Relaxed structures from a DFT study of Ga on Zr's site in Pb2ZrTiO6 (R3m)

They can include metastable forms and reference structures, such as a clean host or a free molecule. Learned potentials proposed many of the starting structures, and made any amorphous part.

A periodic cell (GaO78Pb26Ti13Zr12, charge +1), relaxed in r2SCAN:
130
Lattice="11.4679 -3.3105 4.7477 8.6009 1.6552 -9.4954 2.867 8.2762 9.4954" pbc="T T T"
O 9.971 2.337 -7.622
Ti 8.609 1.689 -6.23
O 9.969 0.745 -5.302
O 15.71 0.773 -5.311
O 7.106 0.942 -5.311
O 12.861 0.979 -5.276
O 8.695 3.325 -5.311
Pb 11.464 3.321 -4.784
Zr 11.487 0.019 -3.87
Zr 17.218 0.035 -3.896
Zr 8.59 4.98 -3.856
O 15.767 -0.976 -2.875
O 13.047 -0.779 -2.852
O 18.728 -0.833 -2.868
O 5.595 1.766 -2.85
O 12.881 3.974 -2.903
O 10.177 4.218 -2.862
O 11.333 1.756 -2.837
O 17.051 1.764 -2.849
O 7.132 4.009 -2.844
Pb 11.439 6.663 -2.456
Pb 8.61 1.649 -2.404
Pb 14.351 1.692 -2.426
Ti 14.322 -1.608 -1.484
Ti 5.734 3.334 -1.486
Ti 11.476 3.34 -1.497
Ti 17.207 3.33 -1.494
O 2.924 0.043 -0.578
O 14.467 0.034 -0.565
O 12.865 2.419 -0.56
O 18.589 2.423 -0.565
O 4.261 2.572 -0.55
O 11.655 5.018 -0.628
O 8.724 0.076 -0.543
O 7.167 2.43 -0.535
O 15.729 2.614 -0.538
O 10.024 2.665 -0.506
O 9.972 7.372 -0.514
O 12.832 7.59 -0.544
Pb 11.358 0.144 -0.108
Pb 8.546 4.728 -0.129
Pb 5.759 0.007 -0.031
Pb 17.158 0.056 -0.028
Pb 14.374 4.952 -0.035
Pb 11.459 9.829 -0.023
Ga 8.426 1.574 0.788
Zr 2.846 1.653 0.89
Zr 14.279 1.684 0.92
Zr 11.509 6.574 0.857
O 10.113 1.077 1.73
O 7.147 0.626 1.807
O 12.822 0.671 1.838
O 8.479 3.246 1.825
O 7.417 5.831 1.836
O 11.25 -1.47 1.881
O 4.443 0.933 1.899
O 15.87 0.868 1.91
O 2.807 3.414 1.886
O 14.208 3.437 1.915
O 19.981 3.432 1.877
O 10.243 5.217 1.856
O 15.801 5.621 1.873
O 13.133 5.937 1.872
O 18.793 5.874 1.868
O 11.326 8.307 1.889
Pb 14.477 -1.65 2.281
Pb 8.528 -1.566 2.28
Pb 10.648 3.096 2.342
Pb 5.684 3.2 2.267
Pb 17.154 3.407 2.308
Pb 14.325 8.209 2.298
Pb 8.589 8.512 2.264
Ti 11.509 -0.056 3.21
Ti 5.717 0.009 3.248
Ti 14.267 4.944 3.261
Ti 20.075 4.978 3.27
Ti 8.447 5.073 3.28
O 11.494 1.828 3.952
O 12.824 -0.795 4.229
O 9.966 -0.638 4.169
O 17.302 1.648 4.216
O 5.864 1.696 4.159
O 9.868 4.012 4.197
O 4.231 4.069 4.187
O 15.715 4.052 4.202
O 7.072 4.295 4.19
O 18.552 4.271 4.166
O 8.724 6.629 4.183
O 20.161 6.636 4.189
O 14.472 6.663 4.167
O 12.85 4.351 4.27
Pb 8.507 1.635 4.729
Pb 14.381 1.688 4.709
Pb 17.194 6.61 4.696
Pb 5.652 6.725 4.727
Pb 11.519 6.671 4.701
Zr 17.23 3.325 5.629
Zr 5.704 3.357 5.634
Zr 11.459 3.363 5.619
Zr 8.614 8.302 5.621
O 10.028 2.306 6.604
O 15.736 2.387 6.628
O 12.998 2.48 6.573
O 7.304 2.58 6.627
O 5.586 5.101 6.64
O 11.29 5.082 6.649
O 17.111 5.064 6.637
O 12.88 7.304 6.618
O 7.112 7.361 6.618
O 4.409 7.541 6.619
O 10.195 7.564 6.638
Pb 11.479 0.089 7.067
Pb 8.589 4.971 7.054
Pb 14.378 5.001 7.052
Ti 14.342 1.669 7.994
Ti 5.726 6.65 8.002
Ti 11.457 6.656 8.003
O 12.842 0.932 8.911
O 14.404 3.338 8.924
O 8.728 3.354 8.898
O 7.102 5.743 8.931
O 12.845 5.755 8.929
O 18.592 5.754 8.94
O 15.735 5.878 8.939
O 9.979 5.965 8.95
Pb 11.482 3.314 9.472
Zr 8.609 4.984 10.377
Zr 14.299 5.029 10.383
O 12.888 4.01 11.395
O 8.451 6.728 11.403

A periodic cell (GaO36Pb12Ti6Zr5, charge +1), relaxed in r2SCAN:
60
Lattice="5.7339 -6.621 -4.7477 -2.867 8.2762 -4.7477 5.7339 6.621 4.7477" pbc="T T T"
O 4.235 2.351 -7.544
Ti 2.92 1.668 -6.208
O 5.793 -1.665 -5.288
O 4.213 5.86 -5.26
O 4.197 0.759 -5.227
O 2.816 3.323 -5.234
O 1.357 5.756 -5.221
O 7.08 5.762 -5.222
Pb 5.903 3.195 -4.919
Pb 2.873 -1.653 -4.755
Pb 0.255 3.288 -4.816
Zr 5.708 0.003 -3.888
Zr 8.695 4.883 -3.928
Zr 2.955 4.978 -3.791
O 7.275 -0.769 -2.861
O 5.774 1.771 -2.889
O 7.084 4.078 -2.904
O 2.64 6.845 -2.874
O 4.09 9.08 -2.854
O 4.276 -0.915 -2.754
O 1.359 4.126 -2.833
O 8.47 6.635 -2.84
O 7.203 9.012 -2.815
O 4.33 4.116 -2.641
Pb 0.085 6.476 -2.489
Pb 6.051 6.608 -2.512
Pb 5.75 -3.272 -2.393
Pb 8.552 1.442 -2.437
Pb 2.766 1.601 -2.375
Ti 5.878 3.381 -1.595
Ti 8.635 -1.766 -1.519
Ti -0.065 3.258 -1.487
Ti 3.01 8.173 -1.455
Ti 2.895 -1.599 -1.418
O 1.31 7.611 -0.655
O 2.693 9.933 -0.669
O 2.743 0.026 -0.466
O 8.552 -0.035 -0.538
O 7.119 2.409 -0.545
O 1.455 2.488 -0.495
O 10.036 2.47 -0.495
O 4.276 2.612 -0.531
O 5.962 4.978 -0.541
O 7.13 7.528 -0.529
O 4.251 12.466 -0.51
O 4.24 7.405 -0.438
Pb 5.883 -0.058 -0.213
Pb 2.775 4.75 -0.035
Pb 2.905 14.784 -0.036
O 4.413 1.769 0.699
Zr 8.611 1.633 0.895
Ga 2.498 1.671 0.874
Zr 5.744 6.573 0.896
O 2.597 3.353 1.92
O 8.502 3.383 1.922
O 4.252 5.656 1.938
O 7.314 5.804 1.907
O 5.822 8.35 1.936
O 4.4 10.684 1.944
Pb 5.897 3.295 2.202

A periodic cell (GaO78Pb26Ti13Zr12, charge +1), relaxed in r2SCAN:
130
Lattice="11.4679 -3.3105 4.7477 8.6009 1.6552 -9.4954 2.867 8.2762 9.4954" pbc="T T T"
O 10.072 2.31 -7.619
Ti 8.601 1.621 -6.257
O 10.02 0.751 -5.336
O 15.708 0.756 -5.286
O 7.136 0.925 -5.307
O 12.865 0.916 -5.324
O 8.725 3.293 -5.321
Pb 11.408 3.238 -4.82
Zr 11.458 -0.02 -3.88
Zr 17.266 -0.036 -3.917
Zr 8.606 4.928 -3.833
O 15.732 -0.855 -2.863
O 13.04 -0.782 -2.881
O 18.835 -0.757 -2.885
O 5.622 1.699 -2.869
O 11.369 1.727 -2.869
O 17.119 1.744 -2.899
O 7.111 3.965 -2.86
O 12.883 3.99 -2.903
O 10.144 4.1 -2.811
Pb 14.478 1.51 -2.502
Pb 11.458 6.717 -2.47
Pb 8.57 1.577 -2.377
Ti 11.645 3.381 -1.61
Ti 14.34 -1.699 -1.519
Ti 5.717 3.329 -1.502
Ti 17.213 3.255 -1.506
O 8.584 -0.07 -0.623
O 2.949 0.002 -0.587
O 14.359 -0.021 -0.556
O 12.815 2.39 -0.552
O 18.613 2.375 -0.575
O 4.27 2.529 -0.576
O 15.728 2.503 -0.561
O 9.963 2.665 -0.589
O 17.276 4.92 -0.575
O 11.637 4.984 -0.595
O 10.013 7.389 -0.569
O 12.853 7.573 -0.553
O 7.126 2.369 -0.531
Pb 11.568 -0.01 -0.246
Pb 5.875 -0.069 -0.058
Pb 14.401 4.921 -0.057
Pb 17.231 -0.076 -0.043
Pb 8.574 4.963 -0.04
O 10.088 1.799 0.617
Zr 2.951 1.615 0.884
Zr 14.335 1.607 0.873
Ga 8.202 1.848 0.928
Zr 11.486 6.582 0.858
Zr 17.219 6.606 0.863
O 11.224 -1.404 1.794
O 12.68 0.791 1.825
O 14.217 3.38 1.85
O 9.988 5.646 1.84
O 7.297 0.596 1.889
O 4.533 0.844 1.854
O 15.864 0.809 1.914
O 2.856 3.373 1.899
O 20.022 3.377 1.879
O 8.319 3.456 1.882
O 15.764 5.597 1.862
O 18.754 5.743 1.863
O 13.059 5.823 1.88
O 7.303 5.913 1.875
O 11.389 8.36 1.87
Pb 14.573 -1.848 2.245
Pb 8.522 -1.593 2.239
Pb 11.584 3.303 2.201
Pb 5.674 3.397 2.314
Pb 17.214 3.387 2.273
Pb 8.586 8.166 2.269
Pb 14.323 8.256 2.29
Ti 8.599 4.908 3.222
Ti 14.345 4.961 3.24
Ti 20.077 4.971 3.243
Ti 11.603 -0.097 3.268
Ti 5.732 0.017 3.262
O 11.389 1.653 4.035
O 9.929 -0.672 4.059
O 8.696 6.637 4.132
O 17.27 1.612 4.223
O 5.844 1.672 4.163
O 15.733 4.025 4.151
O 4.272 4.117 4.205
O 9.971 4.098 4.182
O 12.894 4.183 4.187
O 18.597 4.183 4.152
O 7.097 4.281 4.211
O 14.452 6.606 4.163
O 20.114 6.598 4.197
O 12.858 -0.887 4.252
Pb 8.635 1.575 4.664
Pb 14.427 1.648 4.732
Pb 11.466 6.51 4.688
Pb 5.676 6.593 4.702
Pb 17.236 6.685 4.69
Zr 11.474 3.231 5.563
Zr 5.786 3.315 5.612
Zr 17.207 3.348 5.606
Zr 8.631 8.205 5.578
O 9.977 2.36 6.614
O 13.022 2.441 6.601
O 15.731 2.38 6.625
O 7.295 2.504 6.643
O 11.371 4.986 6.571
O 5.624 5.074 6.642
O 17.155 5.105 6.601
O 12.864 7.271 6.607
O 7.069 7.398 6.608
O 10.152 7.392 6.589
O 4.371 7.496 6.628
Pb 8.731 4.817 7.013
Pb 14.271 4.912 7.05
Pb 11.499 -0.065 7.077
Ti 14.32 1.637 8.019
Ti 5.77 6.572 7.995
Ti 11.469 6.608 7.981
O 12.881 0.849 8.949
O 14.372 3.307 8.937
O 7.12 5.715 8.949
O 12.865 5.679 8.892
O 18.603 5.739 8.916
O 9.997 5.785 8.911
O 15.725 5.849 8.914
Pb 11.486 3.278 9.447
Pb 2.976 8.174 9.458
Zr 14.308 5.022 10.378
O 12.864 4.016 11.374
O 8.579 6.687 11.385

A periodic cell (GaO36Pb12Ti6Zr5, charge +1), relaxed in HSE06:
60
Lattice="5.7339 -6.621 -4.7477 -2.867 8.2762 -4.7477 5.7339 6.621 4.7477" pbc="T T T"
O 4.103 2.28 -7.657
Ti 2.907 1.68 -6.23
O 7.041 5.664 -5.407
O 5.802 -1.661 -5.341
O 4.233 0.795 -5.277
O 2.866 3.335 -5.305
O 1.405 5.799 -5.281
O 4.23 5.874 -5.267
Pb 3.014 -1.633 -4.774
Pb 0.128 3.227 -4.771
Pb 5.708 3.238 -4.708
Zr 8.653 4.979 -3.991
Zr 5.83 0.021 -3.825
Zr 2.889 4.978 -3.808
O 7.167 3.948 -3.005
O 1.331 9.208 -2.977
O 4.361 -0.916 -2.854
O 7.405 -0.879 -2.897
O 1.686 -0.707 -2.888
O 1.343 4.05 -2.892
O 8.365 6.642 -2.878
O 4.132 9.026 -2.933
O 7.17 9.084 -2.868
O 5.67 1.721 -2.763
O 4.393 4.146 -2.762
O 2.663 6.755 -2.812
Pb 1.951 11.271 -2.571
Pb 2.788 1.463 -2.463
Pb 8.683 1.895 -2.47
Pb 5.954 6.692 -2.499
Pb 5.644 -3.324 -2.411
Pb 0.082 6.664 -2.411
Ti 2.834 -1.72 -1.472
Ti 0.045 3.284 -1.475
Ti 5.86 3.406 -1.477
Ti 2.939 8.188 -1.521
Ti 8.434 -1.574 -1.426
O 2.819 10.111 -0.891
O 6.047 5.094 -0.714
O 8.703 -0.031 -0.558
O 2.975 0.126 -0.555
O 1.485 2.45 -0.558
O 7.331 2.556 -0.64
O 1.37 7.622 -0.555
O 10.108 2.501 -0.537
O 4.216 7.487 -0.484
O 7.119 7.577 -0.546
O 4.342 12.599 -0.447
Pb 5.438 0.121 -0.083
O 4.688 2.813 -0.123
Pb 2.85 4.648 -0.078
Pb 11.34 0.021 -0.027
Ga 2.552 1.465 0.842
Zr 8.498 1.692 0.915
Zr 5.806 6.537 0.854
O 4.514 5.172 1.747
O 2.685 3.172 1.79
O 4.314 10.613 1.836
O 8.582 3.436 1.936
O 5.735 8.277 1.901

A periodic cell (GaO36Pb12Ti6Zr5, net moment 1 μB), relaxed in HSE06:
60
Lattice="5.7339 -6.621 -4.7477 -2.867 8.2762 -4.7477 5.7339 6.621 4.7477" pbc="T T T"
O 4.212 2.316 -7.672
Ti 2.889 1.7 -6.225
O 7.105 5.682 -5.366
O 5.795 -1.712 -5.284
O 4.288 0.813 -5.322
O 2.857 3.311 -5.304
O 1.452 5.815 -5.312
O 4.298 5.787 -5.328
Pb 5.684 -6.514 -4.747
Pb 2.92 -1.613 -4.729
Pb 0.123 3.232 -4.724
Pb 5.74 3.359 -4.732
Zr 5.784 0.033 -3.88
Zr 8.678 4.992 -3.935
Zr 2.883 5.008 -3.842
O 1.37 9.155 -2.983
O 4.323 -0.888 -2.875
O 7.299 -0.929 -2.887
O 1.622 -0.779 -2.858
O 7.161 4.046 -2.932
O 1.387 4.052 -2.87
O 4.424 4.148 -2.857
O 8.453 6.677 -2.877
O 2.774 6.768 -2.862
O 4.143 9.089 -2.864
O 7.214 9.082 -2.868
O 5.773 1.75 -2.849
Pb 0.038 6.916 -2.477
Pb 2.196 11.255 -2.479
Pb 5.691 -3.216 -2.409
Pb 2.763 1.568 -2.39
Pb 8.607 1.907 -2.429
Pb 5.975 6.588 -2.441
Ti 2.827 -1.683 -1.47
Ti 8.523 -1.544 -1.468
Ti 0.01 3.345 -1.469
Ti 5.729 3.32 -1.487
Ti 2.973 8.182 -1.489
O 2.808 9.953 -0.662
O 7.23 2.512 -0.587
O 10.068 2.473 -0.556
O 5.857 5.007 -0.6
O 1.414 7.508 -0.601
O 7.176 7.497 -0.563
O 8.631 -0.039 -0.52
O 2.939 0.058 -0.543
O 1.466 2.425 -0.54
O 4.408 2.556 -0.521
O 4.279 7.463 -0.504
O 4.378 12.499 -0.463
Pb 5.498 0.108 -0.077
Pb 2.834 4.752 -0.024
Ga 2.666 1.567 0.813
Zr 8.524 1.693 0.925
Zr 5.73 6.535 0.916
O 2.886 3.231 1.758
O 8.636 3.446 1.907
O 4.28 5.55 1.879
O 5.79 8.312 1.872
O 4.358 10.62 1.884

A periodic cell (GaO36Pb12Ti6Zr5, charge -1), relaxed in HSE06:
60
Lattice="5.7339 -6.621 -4.7477 -2.867 8.2762 -4.7477 5.7339 6.621 4.7477" pbc="T T T"
O 4.285 2.448 -7.685
Ti 2.819 1.632 -6.212
O 4.291 0.836 -5.332
O 2.878 3.299 -5.317
O 4.327 5.742 -5.335
O 7.121 5.728 -5.331
O 5.713 -1.72 -5.247
O 1.394 5.841 -5.247
Pb 5.743 3.363 -4.753
Pb 2.903 -1.631 -4.71
Zr 5.765 -0.001 -3.872
Zr 2.84 4.96 -3.879
Zr 8.615 5.035 -3.896
O 7.247 -0.936 -2.866
O 4.199 -0.792 -2.865
O 5.721 1.755 -2.866
O 1.336 4.073 -2.859
O 4.409 4.145 -2.875
O 7.123 4.067 -2.885
O 2.916 6.724 -2.885
O 8.602 6.738 -2.868
O 1.451 9.028 -2.947
O 4.199 9.091 -2.869
O 7.27 9.081 -2.856
Pb 6.069 -3.455 -2.51
Pb 0.002 6.991 -2.509
Pb 2.858 1.521 -2.381
Pb 8.642 1.901 -2.437
Pb 5.666 6.545 -2.425
Ti 2.885 -1.717 -1.471
Ti 8.591 -1.564 -1.452
Ti 5.71 3.274 -1.481
Ti 0.035 3.353 -1.469
Ti 2.898 8.261 -1.479
O 2.837 0.033 -0.551
O 7.155 2.498 -0.567
O 10.02 2.471 -0.58
O 5.714 4.961 -0.587
O 7.176 7.447 -0.553
O 1.427 7.472 -0.59
O 4.296 7.473 -0.566
O 2.837 9.915 -0.595
O 8.583 -0.046 -0.505
O 1.402 2.454 -0.546
O 4.305 2.471 -0.544
O 4.32 12.425 -0.543
Pb 5.656 0.049 0.004
Pb 0.143 0.124 -0.015
Pb 2.862 4.786 0.015
Pb 5.729 9.911 0.03
Ga 2.889 1.617 0.808
Zr 8.621 1.673 0.917
Zr 5.707 6.577 0.909
O 2.847 3.278 1.769
O 8.619 3.439 1.885
O 4.213 5.655 1.89
O 7.253 5.784 1.88
O 5.716 8.34 1.862
O 4.32 10.63 1.86
Pb 5.482 3.188 2.273
